Tetragonal Ca5Zn4Ga from first principles

The starting structure is a calculated one, made by putting other elements into a structure from the Materials Project or the Crystallography Open Database and relaxing it with the learned potential PET-OMat.

How was it computed?
The geometry is from r2SCAN (our DFT code, 500 eV cutoff) under symmetry constraints. Single-point runs followed with the hybrid HSE06 (our DFT code). Values from PBEsol (our DFT code) and the machine-learned potential PET-OMat-S follow a separate relaxation.

Computing times, on virtual CPUs of a shared AMD EPYC server
Method | k-points | One run
r2SCAN (our DFT code) | 9×9×2 | 68 s on 1 CPU
r2SCAN (VASP) | 9×9×2 | not given
PBEsol (our DFT code) | 9×9×2 | 46 s on 1 CPU
r2SCAN+SOC (our DFT code) | 9×9×2 | 69 s on 2 CPUs
HSE06 (our DFT code) | 9×9×2 | 72 s on 6 CPUs
PET-OMat-S | n/a | under 1 s on 1 CPU
One run is the wall time to compute the 10-atom cell from scratch, at fixed geometry with those k-points, plus any analysis of its bands, orbitals and charges, which differs between methods.

HSE06 tends to make a metal's bands too wide and its moments too large, so a GGA is often nearer to measurement. The density of states is a broadened average over interpolated bands, and can be 20% or more from the value at the Fermi level itself.

Where are the atoms?
Tetragonal, P4/mmm (No. 123), with a = 3.659 Å, c = 18.227 Å
Ca 1a (0, 0, 0), 2g (0, 0, 0.2010), 2g (0, 0, 0.4011)
Zn 2h (1/2, 1/2, 0.0984), 2h (1/2, 1/2, 0.3010)
Ga 1d (1/2, 1/2, 1/2)

What does the calculation predict?
Property | r2SCAN | HSE06 | PBEsol | PET-OMat-S
Formation energy (eV/atom) | −0.279 | n/a | −0.258 | −0.288
Volume per atom (Å³) | 24.40 | n/a | 23.57 | 25.01
Bulk modulus (GPa) | n/a | n/a | 38 | 32
Density of states at E_F (states/eV per atom) | 0.59 | 0.52 | 0.63 | n/a
Shear modulus (GPa) | n/a | n/a | 26 | 23
Debye temperature from elasticity (K) | n/a | n/a | 301 | 285
Highest phonon at Γ (cm⁻¹) | n/a | n/a | 190 | 171

It has no band gap in r2SCAN. It has none in HSE06 either.

What is known of its stability?
At 0 K, PBEsol finds no imaginary vibration at the zone centre.